Mn6AgGe4 (R-3m)

The starting structure is that of LiFe6Ge4 (R-3m), with Fe replaced by Mn, and Li replaced by Ag.

Method
VASP relaxed the atoms and the lattice in PBE, with PBE PAW potentials (Mn_pv, Ge_d, Ag), a 520 eV cutoff, Gaussian smearing of 0.1 eV and 6×6×6 k-points along the computed cell's own vectors. The spins are collinear and spin–orbit coupling is left out, so no moment has an orbital part. An atom's moment is the part within a sphere round it, so the atoms' moments needn't add up to the cell's. In a test, such moments on V to Ni lay typically 0.2 to 0.4 μB from measured ordered moments. In a test, a search of spin orders like the one below ended with antiparallel spins for three in four known antiferromagnets, and with parallel ones for seven in eight ferromagnets.

Computing times, on virtual CPUs of a shared Intel Xeon server
Method | k-points | Work | Runs | Total CPU time
PBE (VASP) | 6×6×6 | 1 cell of 11 atoms, relaxed | 7 | 8.4 h
A total includes any relaxation, mostly from another method's geometry, and further runs for band edges, spin states, other properties or references, whose cells and meshes can differ.

The PBE formation energy is against the pure elements, each relaxed by the same method, and has no fitted corrections. In a test on known compounds, such values lay typically 0.05 eV per atom from measured enthalpies, and over 0.18 in one case of ten. It doesn't show whether the crystal is stable against other compounds.

Structure
The crystal is trigonal, R-3m (No. 166, hexagonal axes), with a = 5.221 Å, c = 19.732 Å. These and the sites are of the conventional cell, and the computed one has 11 atoms.

Element | Site | Position | Spin moment in PBE (μB)
Mn | 18h | 0.0054, 0.5027, 0.1033 | 2.46
Ge | 6c | 0, 0, 0.1298 | −0.14
Ge | 6c | 0, 0, 0.3315 | −0.12
Ag | 3a | 0, 0, 0 | −0.02

Results
Property | Method and value
Net spin moment of the 11-atom cell | PBE gives 14.50 μB
Formation energy | PBE gives 0.007 eV/atom
Volume | PBE gives 14.11 Å³ per atom

In PBE the state given has parallel spins, and no gap or one of under 0.1 eV. Its spins started with sizes of 4 μB on Mn. The crystal was first relaxed from a start with parallel spins, and two other patterns of signs were then tried at that geometry. The first state is the one given. The nearest other had antiparallel spins that cancel, and lay 62 meV per atom of Mn above it. An order that wasn't tried may lie lower. The relaxation kept the symmetry of the atoms and their starting spins. Any distortions of under 0.02 Å were then averaged out.